CrRuPt4 (Amm2)

This crystal was derived from CrIr5 (P-62m) by replacing Ir by Ru, then replacing 80% of the Ru by Pt in an ordered pattern.

r2SCAN: meta-GGA DFT (VASP), gave the structure
PBEsol: plane-wave DFT (GPAW), relaxed for itself
PET-OMat-S: machine-learned potential, relaxed for itself

Computing times, on virtual CPUs of a shared Intel Xeon server
Method | k-points | One run
r2SCAN (VASP) | 9×9×9 | not given
r2SCAN (GPAW) | 9×9×9 | 11 min on 8 CPUs
PBEsol (GPAW) | 9×9×9 | 3.7 min on 8 CPUs
PET-OMat-S | n/a | under 1 s on 1 CPU
One run is the wall time to compute the 6-atom cell from scratch, at fixed geometry with those k-points, plus any analysis of its bands, orbitals and charges, which differs between methods.

r2SCAN tends to overstate a metal's moments. The density of states is a broadened average over interpolated bands, and can be 20% or more from the value at the Fermi level itself. The spins were started parallel, and another order may lie lower.

{"space_group": "Amm2 (No. 38)", "abc_angstrom": [4.526, 8.298, 4.762], "angles": [90, 90, 90], "sites": [["Cr", "2a", 0, 0, 0.0001], ["Pt", "4d", 0, 0.3359, 0.0059], ["Pt", "4e", 0.5, 0.1659, 0.1631], ["Ru", "2b", 0.5, 0, 0.6618]]}

At 0 K, PET-OMat-S finds no imaginary vibration in a supercell of 48 atoms. Its r2SCAN energy of mixing from CrRu5 and CrPt5 in the P-62m structure is −21 meV/atom.

Property | Method and value
Formation energy (eV/atom) | PET-OMat-S gives −0.083
Spin moment per atom (μB) | PBEsol gives 0.18
Volume per atom (Å³) | PBEsol gives 14.27, PET-OMat-S gives 14.84
Bulk modulus (GPa) | PET-OMat-S gives 221
Density of states within 0.4 eV of E_F (states/eV per atom) | PBEsol gives 1.21